Relaxed structures: Hf3CoSi3

The amount of Sb in Hf3CoSi3 was varied, by putting it in place of one Si atom (next to 3 Co, 5 Hf and 1 Si) in cells of 42, 28 and 14 atoms. In each cell the atoms and the lattice relaxed.

Sb substituting for Si (next to 3 Co, 5 Hf and 1 Si) in Hf3CoSi3 (C2/m), 5.56% Sb, relaxed in r2SCAN:
42
Lattice="4.8899 -5.7619 0.0016 -4.8899 -5.7619 -0.0016 4.4156 0 -11.9639" pbc="T T T"
Si 5.208 -9.594 -11.08
Si 5.203 -5.762 -11.063
Si 5.208 -1.93 -11.08
Hf 3.02 -7.676 -11.004
Hf 7.916 -5.762 -11.017
Hf 3.02 -3.848 -11.004
Hf 5.82 -7.681 -9.255
Hf 0.926 -5.762 -9.325
Hf 5.82 -3.843 -9.255
Si 3.723 -9.604 -9.16
Si 3.723 -1.92 -9.16
Si 3.732 -5.762 -9.105
Hf -1.955 -5.762 -7.468
Hf 2.971 -7.72 -7.449
Hf 2.971 -3.804 -7.449
Co 0.03 -7.864 -7.193
Co 0.03 -3.66 -7.193
Co 4.931 -5.762 -7.055
Si 1.151 -9.64 -6.543
Sb 0.965 -5.762 -6.493
Si 1.151 -1.883 -6.543
Si 3.365 -9.619 -5.432
Si 3.397 -5.762 -5.366
Si 3.365 -1.905 -5.432
Co 4.385 -7.689 -4.921
Co 4.385 -3.835 -4.921
Co -0.674 -5.762 -4.608
Hf 1.49 -7.724 -4.469
Hf 6.389 -5.762 -4.523
Hf 1.49 -3.799 -4.469
Si 0.665 -9.618 -2.847
Si 0.711 -5.762 -2.799
Si 0.665 -1.906 -2.847
Hf -1.41 -7.666 -2.712
Hf 3.481 -5.762 -2.7
Hf -1.41 -3.858 -2.712
Hf 1.385 -7.693 -0.962
Hf -3.504 -5.762 -0.969
Hf 1.385 -3.831 -0.962
Si -0.799 -9.596 -0.905
Si -0.799 -5.762 -0.891
Si -0.799 -1.927 -0.905

Sb substituting for Si (next to 3 Co, 5 Hf and 1 Si) in Hf3CoSi3 (C2/m), 5.56% Sb, relaxed in PBEsol:
42
Lattice="4.8662 -5.7335 0.0055 -4.8662 -5.7335 -0.0055 4.3847 0 -11.9142" pbc="T T T"
Si 5.18 -9.546 -11.033
Hf 2.997 -7.638 -10.961
Si 5.174 -5.733 -11.019
Hf 7.868 -5.733 -10.969
Hf 2.997 -3.829 -10.961
Si 5.18 -1.921 -11.033
Hf 0.91 -5.733 -9.285
Hf 5.78 -7.64 -9.214
Hf 5.78 -3.826 -9.214
Si 3.687 -9.558 -9.126
Si 3.696 -5.733 -9.074
Si 3.687 -1.909 -9.126
Hf 2.945 -7.679 -7.42
Hf -1.956 -5.733 -7.444
Hf 2.945 -3.788 -7.42
Co 0.025 -7.819 -7.178
Co 0.025 -3.648 -7.178
Co 4.906 -5.733 -7.049
Si 1.137 -9.591 -6.51
Sb 0.958 -5.733 -6.464
Si 1.137 -1.876 -6.51
Si 3.347 -9.572 -5.414
Si 3.347 -1.895 -5.414
Si 3.384 -5.733 -5.35
Co 4.359 -7.655 -4.876
Co 4.359 -3.812 -4.876
Co -0.672 -5.733 -4.587
Hf 6.356 -5.733 -4.496
Hf 1.488 -7.683 -4.447
Hf 1.488 -3.784 -4.447
Si 0.669 -9.57 -2.83
Si 0.712 -5.733 -2.786
Si 0.669 -1.897 -2.83
Hf -1.402 -7.638 -2.703
Hf 3.466 -5.733 -2.689
Hf -1.402 -3.829 -2.703
Hf 1.376 -7.653 -0.955
Hf -3.49 -5.733 -0.965
Hf 1.376 -3.814 -0.955
Si -0.803 -9.551 -0.9
Si -0.803 -5.733 -0.891
Si -0.803 -1.916 -0.9

Sb substituting for Si (next to 3 Co, 5 Hf and 1 Si) in Hf3CoSi3 (C2/m), 8.33% Sb, relaxed in r2SCAN:
28
Lattice="-4.8817 1.921 -0.0067 4.8895 5.7828 -0.0007 -0.4833 -1.9148 -12.0375" pbc="T T T"
Si 0.317 3.857 -11.16
Si 0.299 0.023 -11.143
Hf -1.874 1.932 -11.089
Hf 3.017 3.874 -11.085
Hf -3.98 0.008 -9.38
Hf 0.92 1.945 -9.322
Si -1.201 0.011 -9.21
Si -1.179 3.86 -9.237
Hf -1.918 1.969 -7.516
Hf 2.944 3.826 -7.511
Co 0.007 0.183 -7.263
Co 0.029 3.719 -7.272
Si 1.16 1.941 -6.572
Sb 0.977 5.8 -6.52
Si -1.508 3.854 -5.476
Si -1.406 -0.023 -5.442
Co -0.495 1.926 -4.944
Co -0.67 5.753 -4.617
Hf -3.374 1.964 -4.491
Hf 1.506 3.818 -4.499
Si 0.665 1.93 -2.852
Si 0.731 5.778 -2.818
Hf -1.407 3.859 -2.729
Hf 3.496 5.767 -2.726
Hf -3.503 1.935 -0.972
Hf 1.384 3.839 -0.966
Si -0.8 1.926 -0.914
Si -0.794 5.772 -0.906

Sb substituting for Si (next to 3 Co, 5 Hf and 1 Si) in Hf3CoSi3 (C2/m), 8.33% Sb, relaxed in PBEsol:
28
Lattice="-4.8594 1.9113 -0.0102 4.8666 5.7523 0.0039 -0.4904 -1.9065 -11.991" pbc="T T T"
Si 0.294 0.022 -11.099
Si 0.31 3.835 -11.115
Hf -1.876 1.922 -11.05
Hf 2.993 3.85 -11.043
Hf -3.974 0.006 -9.344
Hf 0.904 1.933 -9.283
Si -1.215 0.008 -9.182
Si -1.192 3.839 -9.206
Hf -1.922 1.955 -7.491
Hf 2.922 3.807 -7.48
Co 0.003 0.174 -7.251
Co 0.025 3.702 -7.255
Si 1.144 1.928 -6.535
Sb 0.971 5.768 -6.492
Si -1.5 3.834 -5.461
Si -1.401 -0.021 -5.426
Co -0.499 1.918 -4.894
Co -0.663 5.723 -4.599
Hf -3.355 1.952 -4.473
Hf 1.501 3.8 -4.476
Si 0.67 1.919 -2.833
Si 0.732 5.748 -2.803
Hf -1.399 3.836 -2.72
Hf 3.481 5.741 -2.713
Hf -3.489 1.924 -0.967
Hf 1.375 3.821 -0.959
Si -0.805 1.916 -0.908
Si -0.798 5.742 -0.904

Sb substituting for Si (next to 3 Co, 5 Hf and 1 Si) in Hf3CoSi3 (C2/m), 16.7% Sb, relaxed in r2SCAN:
14
Lattice="0 -3.8487 0 -4.8795 -1.9244 -0.0192 -0.5141 -1.9244 -12.3304" pbc="T T T"
Si -4.636 -5.773 -11.453
Hf -1.932 -5.773 -11.394
Hf -4.041 -3.849 -9.618
Si -1.307 -3.849 -9.525
Co -4.921 -5.773 -7.699
Hf -1.939 -1.924 -7.736
Sb -3.904 -3.849 -6.634
Si -1.282 -3.849 -5.633
Co -0.654 -1.924 -4.674
Hf -3.304 -5.773 -4.52
Si -4.14 -3.849 -2.859
Hf -1.377 -3.849 -2.793
Hf -3.509 -1.924 -0.981
Si -0.807 -1.924 -0.928

Sb substituting for Si (next to 3 Co, 5 Hf and 1 Si) in Hf3CoSi3 (C2/m), 16.7% Sb, relaxed in PBEsol:
14
Lattice="0 -3.8288 0 -4.8573 -1.9144 -0.0217 -0.5182 -1.9144 -12.2686" pbc="T T T"
Si -4.618 -5.743 -11.396
Hf -1.931 -5.743 -11.341
Hf -4.031 -3.829 -9.571
Si -1.315 -3.829 -9.482
Co -4.899 -5.743 -7.666
Hf -1.939 -1.914 -7.699
Sb -3.885 -3.829 -6.6
Si -1.28 -3.829 -5.61
Co -0.647 -1.914 -4.648
Hf -3.287 -5.743 -4.497
Si -4.118 -3.829 -2.842
Hf -1.372 -3.829 -2.779
Hf -3.495 -1.914 -0.974
Si -0.81 -1.914 -0.924
